Computed properties of Rb5Au3 (P3m1)

This crystal was built from K5Ag3 (P3m1; itself made from K by substitution) by replacing K by Rb, then replacing Ag by Au.

We optimised the atoms and lattice with plane-wave PBE in GPAW, keeping the symmetry. For comparison we relaxed it with the machine-learned potential PET-OMAD-S.

Computing times, on virtual CPUs of a shared server
Method | k-points | One run
PBE (GPAW) | 9×9×2 | 3.2 min on 4 CPUs
PET-OMAD-S | n/a | under 1 s on 1 CPU
One run is the wall time to compute the 8-atom cell from scratch, at fixed geometry with those k-points, plus any analysis of its bands, orbitals and charges, which differs between methods.

A machine-learned potential finds that this structure, once disturbed, distorts and gains at least 59 meV per atom. The density of states is a broadened average over interpolated bands, and can be 20% or more from the value at the Fermi level itself.

data_Rb5Au3
_symmetry_space_group_name_H-M 'P3m1'
_symmetry_Int_Tables_number 156
_cell_length_a 4.844
_cell_length_b 4.844
_cell_length_c 22.703
_cell_angle_alpha 90
_cell_angle_beta 90
_cell_angle_gamma 120
loop_
_atom_site_label
_atom_site_fract_x
_atom_site_fract_y
_atom_site_fract_z
Rb1 0.3333 0.6667 0.0096
Rb2 0.6667 0.3333 0.3871
Rb3 0.3333 0.6667 0.1987
Rb4 0.3333 0.6667 0.5779
Rb5 0.6667 0.3333 0.8029
Au1 0 0 0.1044
Au2 0.3333 0.6667 0.7162
Au3 0 0 0.7032

At 0 K, PET-OMAD-S finds a vibration that is very soft or unstable.

Property | PBE | PET-OMAD-S
Formation energy (eV/atom) | −0.134 | −0.010
Volume per atom (Å³) | 57.67 | 52.67
Density of states at E_F (states/eV per atom) | 0.54 | n/a

It has no band gap in PBE.